BaSr2CaSeS3 (Pm)

BaSr2CaSeS3 was derived from BaSr2CaSe4 (P2/m) by replacing 75% of the Se by S in an ordered pattern.

The geometry is from r2SCAN (500 eV cutoff) under symmetry constraints. Single-point runs followed with the hybrid HSE06. Values from PBEsol and the machine-learned potential PET-OMat-S follow a separate relaxation.

Computing times, on virtual CPUs of a shared AMD EPYC server
Method | k-points | One run
r2SCAN | 3×6×3 | 57 s on 1 CPU
PBEsol | 3×6×3 | 33 s on 1 CPU
HSE06 | 2×3×2 | 53 s on 1 CPU
PET-OMat-S | n/a | under 1 s on 1 CPU
One run is the wall time to compute the 8-atom cell from scratch, at fixed geometry with those k-points, plus any analysis of its bands, orbitals and charges, which differs between methods.

The formation energy's elemental references include the S8 molecule.

The crystal is monoclinic (Pm). Its primitive cell in extended XYZ format, in Å:
8
Lattice="7.4881 0 0.0201 0 4.3395 0 -2.4745 0 7.0817" pbc="T T T"
Ca -1.209 2.17 3.528
S 0.02 0 5.225
S 4.986 0 1.865
S 1.254 2.17 1.882
Se 3.762 2.17 5.221
Sr 3.726 2.17 0.028
Sr 2.474 0 3.511
Ba 0.028 0 0.045

Ba has 4 S at 3.10 to 3.11 and 2 Se at 3.17 Å; Ca has 5 S at 2.96 to 3.04 and 1 Se at 3.02 Å.

Band gap (eV): r2SCAN gives 2.62, HSE06 gives 3.15, PBEsol gives 2.02
Formation energy (eV/atom): r2SCAN gives −2.393, PBEsol gives −2.118, PET-OMat-S gives −2.063
Volume per atom (Å³): r2SCAN gives 28.79, PBEsol gives 27.72, PET-OMat-S gives 29.17
Mean static permittivity: r2SCAN gives 13.2, PBEsol gives 14.3
Bulk modulus (GPa): PBEsol gives 51, PET-OMat-S gives 46
Harmonic-mean hole mass (m_e): r2SCAN gives 0.55, PBEsol gives 0.49

In r2SCAN the gap is direct; the valence edge is mainly Se p and S p; the conduction edge is mainly Sr d and Ba d.

At 0 K, r2SCAN finds no imaginary vibration at the zone centre. Its r2SCAN energy of mixing from BaSr2CaSe4 and BaSr2CaS4 in the P2/m structure is +11 meV/atom.